Relaxed structures: GaAlN2

A uniaxial stress strained GaAlN2 along [100]. Positive strain is tensile. Indices refer to the conventional cell of the ordered crystal (P4/mmm). On the cubic axes of the simpler crystal in which Al and Ga aren't told apart, [100] is of the type <110>. The atoms and the rest of the lattice relaxed, so that the only stress is the imposed one.

GaAlN2 (P4/mmm), relaxed in r2SCAN (VASP):
{"group": "P4/mmm", "cell": {"a": 2.924, "c": 4.14}, "sites": [["Al", "1c", 0.5, 0.5, 0], ["Ga", "1b", 0, 0, 0.5], ["N", "1a", 0, 0, 0], ["N", "1d", 0.5, 0.5, 0.5]]}

GaAlN2 (P4/mmm), relaxed in N12 (VASP):
{"group": "P4/mmm", "cell": {"a": 2.899, "c": 4.118}, "sites": [["Al", "1c", 0.5, 0.5, 0], ["Ga", "1b", 0, 0, 0.5], ["N", "1a", 0, 0, 0], ["N", "1d", 0.5, 0.5, 0.5]]}

GaAlN2 (P4/mmm), -3% uniaxial strain along [100], relaxed in r2SCAN (VASP):
{"group": "Pmmm", "cell": {"a": 2.836, "b": 2.915, "c": 4.203}, "sites": [["Al", "1f", 0.5, 0.5, 0], ["Ga", "1c", 0, 0, 0.5], ["N", "1a", 0, 0, 0], ["N", "1h", 0.5, 0.5, 0.5]]}

GaAlN2 (P4/mmm), -3% uniaxial strain along [100], relaxed in PBEsol (VASP):
{"group": "Pmmm", "cell": {"a": 2.839, "b": 2.92, "c": 4.204}, "sites": [["Al", "1f", 0.5, 0.5, 0], ["Ga", "1c", 0, 0, 0.5], ["N", "1a", 0, 0, 0], ["N", "1h", 0.5, 0.5, 0.5]]}

GaAlN2 (P4/mmm), -3% uniaxial strain along [100], relaxed in N12 (VASP):
{"group": "Pmmm", "cell": {"a": 2.812, "b": 2.895, "c": 4.174}, "sites": [["Al", "1f", 0.5, 0.5, 0], ["Ga", "1c", 0, 0, 0.5], ["N", "1a", 0, 0, 0], ["N", "1h", 0.5, 0.5, 0.5]]}

GaAlN2 (P4/mmm), -1.5% uniaxial strain along [100], relaxed in r2SCAN (VASP):
{"group": "Pmmm", "cell": {"a": 2.88, "b": 2.919, "c": 4.171}, "sites": [["Al", "1f", 0.5, 0.5, 0], ["Ga", "1c", 0, 0, 0.5], ["N", "1a", 0, 0, 0], ["N", "1h", 0.5, 0.5, 0.5]]}

GaAlN2 (P4/mmm), -1.5% uniaxial strain along [100], relaxed in PBEsol (VASP):
{"group": "Pmmm", "cell": {"a": 2.883, "b": 2.923, "c": 4.174}, "sites": [["Al", "1f", 0.5, 0.5, 0], ["Ga", "1c", 0, 0, 0.5], ["N", "1a", 0, 0, 0], ["N", "1h", 0.5, 0.5, 0.5]]}

GaAlN2 (P4/mmm), -1.5% uniaxial strain along [100], relaxed in N12 (VASP):
{"group": "Pmmm", "cell": {"a": 2.855, "b": 2.896, "c": 4.146}, "sites": [["Al", "1f", 0.5, 0.5, 0], ["Ga", "1c", 0, 0, 0.5], ["N", "1a", 0, 0, 0], ["N", "1h", 0.5, 0.5, 0.5]]}

GaAlN2 (P4/mmm), +1.5% uniaxial strain along [100], relaxed in r2SCAN (VASP):
{"group": "Pmmm", "cell": {"a": 2.93, "b": 2.968, "c": 4.109}, "sites": [["Al", "1f", 0.5, 0.5, 0], ["Ga", "1c", 0, 0, 0.5], ["N", "1a", 0, 0, 0], ["N", "1h", 0.5, 0.5, 0.5]]}

GaAlN2 (P4/mmm), +1.5% uniaxial strain along [100], relaxed in PBEsol (VASP):
{"group": "Pmmm", "cell": {"a": 2.932, "b": 2.971, "c": 4.113}, "sites": [["Al", "1f", 0.5, 0.5, 0], ["Ga", "1c", 0, 0, 0.5], ["N", "1a", 0, 0, 0], ["N", "1h", 0.5, 0.5, 0.5]]}

GaAlN2 (P4/mmm), +1.5% uniaxial strain along [100], relaxed in N12 (VASP):
{"group": "Pmmm", "cell": {"a": 2.903, "b": 2.942, "c": 4.09}, "sites": [["Al", "1f", 0.5, 0.5, 0], ["Ga", "1c", 0, 0, 0.5], ["N", "1a", 0, 0, 0], ["N", "1h", 0.5, 0.5, 0.5]]}

GaAlN2 (P4/mmm), +3% uniaxial strain along [100], relaxed in r2SCAN (VASP):
{"group": "Pmmm", "cell": {"a": 2.937, "b": 3.012, "c": 4.079}, "sites": [["Al", "1f", 0.5, 0.5, 0], ["Ga", "1c", 0, 0, 0.5], ["N", "1a", 0, 0, 0], ["N", "1h", 0.5, 0.5, 0.5]]}

GaAlN2 (P4/mmm), +3% uniaxial strain along [100], relaxed in PBEsol (VASP):
{"group": "Pmmm", "cell": {"a": 2.938, "b": 3.015, "c": 4.083}, "sites": [["Al", "1f", 0.5, 0.5, 0], ["Ga", "1c", 0, 0, 0.5], ["N", "1a", 0, 0, 0], ["N", "1h", 0.5, 0.5, 0.5]]}

GaAlN2 (P4/mmm), +3% uniaxial strain along [100], relaxed in N12 (VASP):
{"group": "Pmmm", "cell": {"a": 2.909, "b": 2.986, "c": 4.06}, "sites": [["Al", "1f", 0.5, 0.5, 0], ["Ga", "1c", 0, 0, 0.5], ["N", "1a", 0, 0, 0], ["N", "1h", 0.5, 0.5, 0.5]]}

GaAlN2 (P4/mmm), +3% uniaxial strain along [100], other dimensions held, relaxed in r2SCAN (VASP):
{"group": "Pmmm", "cell": {"a": 2.924, "b": 3.012, "c": 4.14}, "sites": [["Al", "1f", 0.5, 0.5, 0], ["Ga", "1c", 0, 0, 0.5], ["N", "1a", 0, 0, 0], ["N", "1h", 0.5, 0.5, 0.5]]}

GaAlN2 (P4/mmm), +3% uniaxial strain along [100], other dimensions held, relaxed in PBEsol (VASP):
{"group": "Pmmm", "cell": {"a": 2.927, "b": 3.015, "c": 4.143}, "sites": [["Al", "1f", 0.5, 0.5, 0], ["Ga", "1c", 0, 0, 0.5], ["N", "1a", 0, 0, 0], ["N", "1h", 0.5, 0.5, 0.5]]}

GaAlN2 (P4/mmm), +3% uniaxial strain along [100], other dimensions held, relaxed in N12 (VASP):
{"group": "Pmmm", "cell": {"a": 2.899, "b": 2.986, "c": 4.118}, "sites": [["Al", "1f", 0.5, 0.5, 0], ["Ga", "1c", 0, 0, 0.5], ["N", "1a", 0, 0, 0], ["N", "1h", 0.5, 0.5, 0.5]]}
